Monoclinic Pb2GeSi5 from first principles

This crystal was derived from Sn2GeSi5 (Cm; itself made from GeSi7 by substitution) by replacing Sn by Pb.

We optimised the atoms and lattice with plane-wave PBEsol in VASP, keeping the symmetry. For comparison we relaxed it with the machine-learned potential PET-OMat-S.

Computing times, on virtual CPUs of a shared server
Method | k-points | One run
PBEsol (VASP) | 7×7×7 | 4.7 min on 1 CPU
SCAN (VASP) | 7×7×7 | 6 min on 1 CPU
PET-OMat-S | n/a | under 1 s on 1 CPU
One run is the wall time to compute the 8-atom cell from scratch, at fixed geometry with those k-points, plus any analysis of its bands, orbitals and charges, which differs between methods.

The density of states is a broadened average over interpolated bands, and can be 20% or more from the value at the Fermi level itself. The orbitals' densities at the program's own Fermi level add up to more than the PBEsol density of states. Two such values in three are over 10% too low, and some by half.

The crystal is monoclinic (Cm). Its primitive cell in POSCAR format:
Pb2GeSi5
1.0
-0.0357 4.1295 -4.0597
-0.0357 -4.1295 -4.0597
-5.821 0 -0.0288
Si Ge Pb
5 1 2
Direct
0.7534 0.2375 0.2678
0.0134 0.4728 0.4877
0.4728 0.0134 0.4877
0.2375 0.7534 0.2678
0.2382 0.2382 0.7406
0.0123 0.0123 0.0267
0.4967 0.4967 0.0059
0.7758 0.7758 0.7157

Property | Method and value
Formation energy (eV/atom) | PBEsol gives 0.289, PET-OMat-S gives 0.295
Volume per atom (Å³) | PBEsol gives 24.40, PET-OMat-S gives 25.31
Bulk modulus (GPa) | PET-OMat-S gives 58
Density of states at E_F (states/eV per atom) | PBEsol gives 0.11

It has no band gap in PBEsol, and the states at the Fermi level are mainly Pb p and Si p.

At 0 K, PET-OMat-S finds no imaginary vibration in a supercell of 64 atoms. In PBEsol it is unstable against its elements.